Relaxed structures: CaPt2GaSn

Films of CaPt2GaSn were cut with (100) or (101) faces. Each has the bulk's composition, and bare surfaces. Indices refer to the conventional cell of the ordered crystal (P4/nmm). The in-plane lattice was held at the bulk's, and all atoms relaxed.

CaPt2GaSn (P4/nmm), relaxed in r2SCAN:
{"group": "P4/nmm", "origin": 2, "cell": {"a": 4.297, "c": 11.068}, "sites": [["Ca", "2c", 0.25, 0.25, 0.7313], ["Ga", "2b", 0.25, 0.75, 0.5], ["Pt", "2a", 0.25, 0.75, 0], ["Pt", "2c", 0.25, 0.25, 0.3778], ["Sn", "2c", 0.25, 0.25, 0.141]]}

CaPt2GaSn (P4/nmm), relaxed in PBEsol:
{"group": "P4/nmm", "origin": 2, "cell": {"a": 4.229, "c": 11.203}, "sites": [["Ca", "2c", 0.25, 0.25, 0.7289], ["Ga", "2b", 0.25, 0.75, 0.5], ["Pt", "2a", 0.25, 0.75, 0], ["Pt", "2c", 0.25, 0.25, 0.3758], ["Sn", "2c", 0.25, 0.25, 0.1428]]}

The (100) surface of CaPt2GaSn (P4/nmm), 8.5 Å film, relaxed in r2SCAN:
20
Lattice="4.2975 0 0 0 11.0669 0 0 0 19.3428" pbc="T T F"
Sn 0 1.938 5.705
Pt 2.149 0.626 6.449
Pt 0 4.467 6.599
Ga 2.149 5.7 6.676
Ca 0 8.322 6.935
Pt 0 0.111 7.984
Ca 2.149 2.846 8.304
Ga 0 5.687 8.775
Pt 2.149 7.208 8.753
Sn 2.149 9.937 8.858
Sn 0 1.13 10.485
Pt 0 3.859 10.59
Ga 2.149 5.38 10.568
Ca 0 8.221 11.039
Pt 2.149 10.956 11.359
Ca 2.149 2.745 12.408
Ga 0 5.367 12.667
Pt 2.149 6.6 12.743
Pt 0 10.44 12.894
Sn 2.149 9.129 13.637

The (100) surface of CaPt2GaSn (P4/nmm), 8.5 Å film, relaxed in PBEsol:
20
Lattice="4.2285 0 0 0 11.2033 0 0 0 19.3428" pbc="T T F"
Sn 0 1.99 5.716
Pt 2.114 0.627 6.438
Pt 0 4.487 6.654
Ga 2.114 5.766 6.741
Ca 0 8.436 6.994
Pt 0 0.103 7.966
Ca 2.114 2.85 8.291
Ga 0 5.781 8.786
Pt 2.114 7.326 8.796
Sn 2.114 10.059 8.893
Sn 0 1.145 10.45
Pt 0 3.877 10.547
Ga 2.114 5.422 10.557
Ca 0 8.354 11.052
Pt 2.114 11.1 11.376
Ca 2.114 2.767 12.348
Ga 0 5.437 12.602
Pt 2.114 6.716 12.688
Pt 0 10.577 12.904
Sn 2.114 9.213 13.627

The (101) surface of CaPt2GaSn (P4/nmm), 7.9 Å film, relaxed in r2SCAN:
20
Lattice="11.8715 0 0 0 4.2975 0 0 0 20.7452" pbc="T T F"
Ca 2.492 0 6.746
Sn 0.186 2.149 7.398
Ga 4.774 2.149 7.401
Pt 10.792 0 7.937
Pt 5.754 0 8.066
Sn 8.287 0 8.687
Pt 2.52 2.149 8.781
Pt 9.718 2.149 9.43
Ga 3.755 0 9.521
Ca 0.467 0 10.309
Ca 6.223 2.149 10.436
Ga 2.936 2.149 11.224
Pt 8.844 0 11.315
Pt 4.17 0 11.964
Sn 10.275 2.149 12.058
Pt 0.936 2.149 12.679
Pt 7.77 2.149 12.808
Ga 1.916 0 13.345
Sn 6.505 0 13.347
Ca 4.199 2.149 13.999

The (101) surface of CaPt2GaSn (P4/nmm), 7.9 Å film, relaxed in PBEsol:
20
Lattice="11.9748 0 0 0 4.2285 0 0 0 20.7452" pbc="T T F"
Ca 2.496 0 6.773
Ga 4.776 2.114 7.393
Sn 0.197 2.114 7.468
Pt 5.814 0 8.049
Pt 10.869 0 8.019
Sn 8.337 0 8.655
Pt 2.546 2.114 8.788
Ga 3.814 0 9.508
Pt 9.785 2.114 9.465
Ca 0.495 0 10.344
Ca 6.254 2.114 10.402
Ga 2.934 2.114 11.237
Pt 8.939 0 11.28
Pt 4.203 0 11.957
Sn 10.386 2.114 12.09
Pt 0.934 2.114 12.696
Pt 7.855 2.114 12.726
Sn 6.552 0 13.278
Ga 1.973 0 13.352
Ca 4.253 2.114 13.973
